Relaxed structures: Mg2HfIn

In Mg2HfIn, every Hf atom was replaced by Zr, Nb or Ta. Each began in the structure of Mg2HfIn, and the atoms and the lattice relaxed within its symmetry.

Mg2HfIn (P4/mmm), relaxed in SOGGA11 (VASP):
{"group": "P4/mmm", "cell": {"a": 4.416, "c": 4.615}, "sites": [["Hf", "1a", 0, 0, 0], ["In", "1c", 0.5, 0.5, 0], ["Mg", "2e", 0, 0.5, 0.5]]}

Mg2HfIn (P4/mmm), relaxed in LDA (Quantum ESPRESSO):
{"group": "P4/mmm", "cell": {"a": 4.243, "c": 4.415}, "sites": [["Hf", "1a", 0, 0, 0], ["In", "1c", 0.5, 0.5, 0], ["Mg", "2e", 0, 0.5, 0.5]]}

Mg2HfIn (P4/mmm), relaxed in r2SCAN+SOC (our DFT code):
{"group": "P4/mmm", "cell": {"a": 4.323, "c": 4.493}, "sites": [["Hf", "1a", 0, 0, 0], ["In", "1c", 0.5, 0.5, 0], ["Mg", "2e", 0, 0.5, 0.5]]}

Mg2ZrIn (P4/mmm), relaxed in r2SCAN (our DFT code):
{"group": "P4/mmm", "cell": {"a": 4.353, "c": 4.521}, "sites": [["In", "1c", 0.5, 0.5, 0], ["Mg", "2e", 0, 0.5, 0.5], ["Zr", "1a", 0, 0, 0]]}

Mg2ZrIn (P4/mmm), relaxed in PBEsol (our DFT code):
{"group": "P4/mmm", "cell": {"a": 4.315, "c": 4.499}, "sites": [["In", "1c", 0.5, 0.5, 0], ["Mg", "2e", 0, 0.5, 0.5], ["Zr", "1a", 0, 0, 0]]}

Mg2ZrIn (P4/mmm), relaxed in SOGGA11 (VASP):
{"group": "P4/mmm", "cell": {"a": 4.428, "c": 4.629}, "sites": [["In", "1c", 0.5, 0.5, 0], ["Mg", "2e", 0, 0.5, 0.5], ["Zr", "1a", 0, 0, 0]]}

Mg2ZrIn (P4/mmm), relaxed in LDA (Quantum ESPRESSO):
{"group": "P4/mmm", "cell": {"a": 4.265, "c": 4.44}, "sites": [["In", "1c", 0.5, 0.5, 0], ["Mg", "2e", 0, 0.5, 0.5], ["Zr", "1a", 0, 0, 0]]}

Mg2ZrIn (P4/mmm), relaxed in r2SCAN+SOC (our DFT code):
{"group": "P4/mmm", "cell": {"a": 4.352, "c": 4.521}, "sites": [["In", "1c", 0.5, 0.5, 0], ["Mg", "2e", 0, 0.5, 0.5], ["Zr", "1a", 0, 0, 0]]}

Mg2ZrIn (P4/mmm), relaxed in HSE06 (our DFT code):
{"group": "P4/mmm", "cell": {"a": 4.342, "c": 4.538}, "sites": [["In", "1c", 0.5, 0.5, 0], ["Mg", "2e", 0, 0.5, 0.5], ["Zr", "1a", 0, 0, 0]]}

Mg2NbIn (P4/mmm), relaxed in SOGGA11 (VASP):
{"group": "P4/mmm", "cell": {"a": 4.303, "c": 4.459}, "sites": [["In", "1c", 0.5, 0.5, 0], ["Mg", "2e", 0, 0.5, 0.5], ["Nb", "1a", 0, 0, 0]]}

Mg2NbIn (P4/mmm), relaxed in LDA (Quantum ESPRESSO):
{"group": "P4/mmm", "cell": {"a": 4.152, "c": 4.301}, "sites": [["In", "1c", 0.5, 0.5, 0], ["Mg", "2e", 0, 0.5, 0.5], ["Nb", "1a", 0, 0, 0]]}

Mg2TaIn (P4/mmm), relaxed in PBEsol (our DFT code):
{"group": "P4/mmm", "cell": {"a": 4.194, "c": 4.349}, "sites": [["In", "1c", 0.5, 0.5, 0], ["Mg", "2e", 0, 0.5, 0.5], ["Ta", "1a", 0, 0, 0]]}

Mg2TaIn (P4/mmm), relaxed in SOGGA11 (VASP):
{"group": "P4/mmm", "cell": {"a": 4.309, "c": 4.458}, "sites": [["In", "1c", 0.5, 0.5, 0], ["Mg", "2e", 0, 0.5, 0.5], ["Ta", "1a", 0, 0, 0]]}

Mg2TaIn (P4/mmm), relaxed in LDA (Quantum ESPRESSO):
{"group": "P4/mmm", "cell": {"a": 4.146, "c": 4.29}, "sites": [["In", "1c", 0.5, 0.5, 0], ["Mg", "2e", 0, 0.5, 0.5], ["Ta", "1a", 0, 0, 0]]}

Mg2TaIn (P4/mmm), relaxed in r2SCAN+SOC (our DFT code):
{"group": "P4/mmm", "cell": {"a": 4.224, "c": 4.358}, "sites": [["In", "1c", 0.5, 0.5, 0], ["Mg", "2e", 0, 0.5, 0.5], ["Ta", "1a", 0, 0, 0]]}

Mg2TaIn (P4/mmm), relaxed in HSE06 (our DFT code):
{"group": "P4/mmm", "cell": {"a": 4.22, "c": 4.361}, "sites": [["In", "1c", 0.5, 0.5, 0], ["Mg", "2e", 0, 0.5, 0.5], ["Ta", "1a", 0, 0, 0]]}

Mg2TaIn (P4/mmm), held on the lattice of Mg2HfIn, relaxed in r2SCAN (our DFT code):
{"group": "P4/mmm", "cell": {"a": 4.326, "c": 4.492}, "sites": [["In", "1c", 0.5, 0.5, 0], ["Mg", "2e", 0, 0.5, 0.5], ["Ta", "1a", 0, 0, 0]]}

Mg2TaIn (P4/mmm), held on the lattice of Mg2HfIn, relaxed in PBEsol (our DFT code):
{"group": "P4/mmm", "cell": {"a": 4.295, "c": 4.474}, "sites": [["In", "1c", 0.5, 0.5, 0], ["Mg", "2e", 0, 0.5, 0.5], ["Ta", "1a", 0, 0, 0]]}

Mg2TaIn (P4/mmm), held on the lattice of Mg2HfIn, relaxed in SOGGA11 (VASP):
{"group": "P4/mmm", "cell": {"a": 4.416, "c": 4.615}, "sites": [["In", "1c", 0.5, 0.5, 0], ["Mg", "2e", 0, 0.5, 0.5], ["Ta", "1a", 0, 0, 0]]}

Mg2TaIn (P4/mmm), held on the lattice of Mg2HfIn, relaxed in LDA (Quantum ESPRESSO):
{"group": "P4/mmm", "cell": {"a": 4.243, "c": 4.415}, "sites": [["In", "1c", 0.5, 0.5, 0], ["Mg", "2e", 0, 0.5, 0.5], ["Ta", "1a", 0, 0, 0]]}

Mg2TaIn (P4/mmm), held on the lattice of Mg2HfIn, relaxed in r2SCAN+SOC (our DFT code):
{"group": "P4/mmm", "cell": {"a": 4.323, "c": 4.493}, "sites": [["In", "1c", 0.5, 0.5, 0], ["Mg", "2e", 0, 0.5, 0.5], ["Ta", "1a", 0, 0, 0]]}

Mg2TaIn (P4/mmm), held on the lattice of Mg2HfIn, relaxed in HSE06 (our DFT code):
{"group": "P4/mmm", "cell": {"a": 4.328, "c": 4.514}, "sites": [["In", "1c", 0.5, 0.5, 0], ["Mg", "2e", 0, 0.5, 0.5], ["Ta", "1a", 0, 0, 0]]}
